Relaxed structures: MgCd2ZnO4

One point defect at a time was put into MgCd2ZnO4: Mg vacancy; Cd vacancy (site 1 of 2); Zn-on-Cd antisite (site 1 of 2). The perfect cell has 32 atoms. Its lattice was held, and the atoms relaxed.

A neutral Mg vacancy in MgCd2ZnO4 (Pm), 32-atom cell, spin-polarized, relaxed in PBEsol (VASP):
31
Lattice="-6.1266 -5.2751 0 -6.1342 5.2752 0 -0.0038 5.2751 -6.817" pbc="T T T"
Cd -7.042 2.592 -5.209
O -6.953 -0.533 -5.102
Zn -5.069 -0.022 -5.148
O -7.049 4.844 -5.148
Zn -5.116 5.254 -5.088
O -4.903 7.239 -5.101
Cd -6.987 7.789 -5.029
O -5.073 1.866 -4.885
O -8.319 2.172 -3.455
O -4.253 -0.677 -3.4
Cd -8.272 -0.054 -3.446
O -2.189 2.172 -3.362
Mg -10.219 2.617 -3.421
Mg -4.089 2.617 -3.396
O -4.256 4.598 -3.417
Cd -8.276 5.221 -3.371
O -11.204 1.866 -1.932
Cd -6.983 2.514 -1.788
O -7.045 -0.431 -1.669
Zn -5.112 -0.021 -1.729
O -4.9 1.964 -1.716
O -6.957 4.742 -1.715
Zn -5.073 5.253 -1.669
Cd -7.038 -2.683 -1.608
O -8.326 -3.313 0
O -10.359 -0.74 0
O -4.331 -0.415 0
Cd -2.19 -0.373 0
Cd -8.374 0.201 0
O -8.192 2.381 0
Mg -4.074 2.504 0

A neutral Cd vacancy (site 1 of 2) in MgCd2ZnO4 (Pm), 32-atom cell, spin-polarized, relaxed in PBEsol (VASP):
31
Lattice="-6.1266 -5.2751 0 -6.1342 5.2752 0 -0.0038 5.2751 -6.817" pbc="T T T"
O -10.338 4.607 -6.815
Cd -2.162 5.04 -6.812
Cd -8.214 5.339 -6.747
O -6.976 -0.021 -5.113
Zn -5.03 -0.043 -5.113
O -4.907 1.972 -5.113
Cd -7.09 2.334 -5.113
O -6.969 4.586 -5.113
Zn -5.145 5.303 -5.113
O -4.739 7.168 -5.113
Cd -8.214 5.339 -3.479
O -4.204 -0.668 -3.41
Cd -8.289 -0.235 -3.413
O -2.272 2.236 -3.351
Mg -10.252 2.601 -3.391
Mg -4.18 2.619 -3.409
O -4.304 4.603 -3.402
O -8.364 2.068 -3.339
Cd -7.051 -2.729 -1.723
O -6.983 -0.483 -1.674
Zn -5.074 -0.012 -1.724
O -11.1 1.975 -1.7
O -4.969 1.975 -1.708
Cd -7.055 2.546 -1.686
O -6.987 4.792 -1.734
Zn -5.078 5.263 -1.685
O -8.36 -3.207 -0.069
O -8.402 2.236 -0.057
Mg -4.176 -2.656 0.001
O -4.3 -0.672 -0.007
Mg -4.121 2.601 -0.017

A neutral Zn-on-Cd antisite (site 1 of 2) in MgCd2ZnO4 (Pm), 32-atom cell, relaxed in PBEsol (VASP):
32
Lattice="-6.1266 -5.2751 0 -6.1342 5.2752 0 -0.0038 5.2751 -6.817" pbc="T T T"
O -8.385 2.108 -6.816
Mg -4.09 2.613 -6.788
O -4.261 4.612 -6.795
Cd -2.123 5.15 -6.794
Cd -8.259 5.258 -6.798
Mg -4.174 7.877 -6.805
O -8.26 7.509 -6.684
Zn -5.077 -0.05 -5.113
O -4.946 1.94 -5.113
Cd -7.062 2.521 -5.113
O -0.818 4.617 -5.113
O -6.992 4.726 -5.113
Zn -5.127 5.3 -5.113
O -5.147 7.31 -5.113
Zn -7.081 7.886 -5.113
O -2.126 2.234 -3.542
O -4.224 -0.672 -3.401
Cd -8.25 -0.125 -3.432
O -8.385 2.108 -3.409
Mg -10.3 2.601 -3.421
Mg -4.09 2.613 -3.437
O -4.261 4.612 -3.431
Cd -8.259 5.258 -3.427
Cd -7.059 -2.73 -1.701
O -6.973 -0.483 -1.69
Zn -5.064 -0.011 -1.699
O -11.06 1.983 -1.678
O -4.929 1.983 -1.731
Cd -7.063 2.545 -1.707
O -6.977 4.792 -1.718
Zn -5.068 5.264 -1.709
O -10.355 -0.672 -0.008
